Relaxed structures: Pt2GeSi

Films of Pt2GeSi with (110) faces were cut to different thicknesses. Each has the bulk's composition, and bare surfaces. The in-plane lattice was held at the bulk's, and all atoms relaxed.

The (110) surface of Pt2GeSi (P4mm), 4.9 Å film, relaxed in PBEsol (GPAW):
8
Lattice="5.0111 0 0 0 4.905 0 0 0 15.4492" pbc="T T F"
Pt 3.443 0 6.442
Pt 1.564 2.453 6.48
Ge 4.107 2.453 6.514
Si 0.908 0 6.625
Si 0.908 2.453 8.824
Ge 4.107 0 8.935
Pt 1.564 0 8.97
Pt 3.443 2.453 9.007

The (110) surface of Pt2GeSi (P4mm), 7.3 Å film, relaxed in PBEsol (GPAW):
12
Lattice="5.0111 0 0 0 4.905 0 0 0 17.8983" pbc="T T F"
Ge 4.139 2.453 6.403
Si 0.873 0 6.545
Pt 3.404 0 6.478
Pt 1.587 2.453 6.595
Pt 1.611 0 8.949
Ge 4.157 0 8.949
Si 0.863 2.453 8.949
Pt 3.432 2.453 8.949
Pt 1.587 2.453 11.303
Si 0.873 0 11.354
Pt 3.404 0 11.42
Ge 4.139 2.453 11.495

The (110) surface of Pt2GeSi (P4mm), 9.8 Å film, relaxed in PBEsol (GPAW):
16
Lattice="5.0111 0 0 0 4.905 0 0 0 20.3475" pbc="T T F"
Pt 3.429 0 6.442
Ge 4.131 2.453 6.379
Pt 1.592 2.453 6.526
Si 0.932 0 6.616
Si 0.844 2.453 8.821
Ge 4.135 0 8.853
Pt 3.409 2.453 8.967
Pt 1.574 0 9.102
Pt 1.574 2.453 11.245
Pt 3.409 0 11.381
Si 0.844 0 11.526
Ge 4.135 2.453 11.494
Si 0.932 2.453 13.732
Pt 1.592 0 13.822
Pt 3.429 2.453 13.906
Ge 4.131 0 13.969
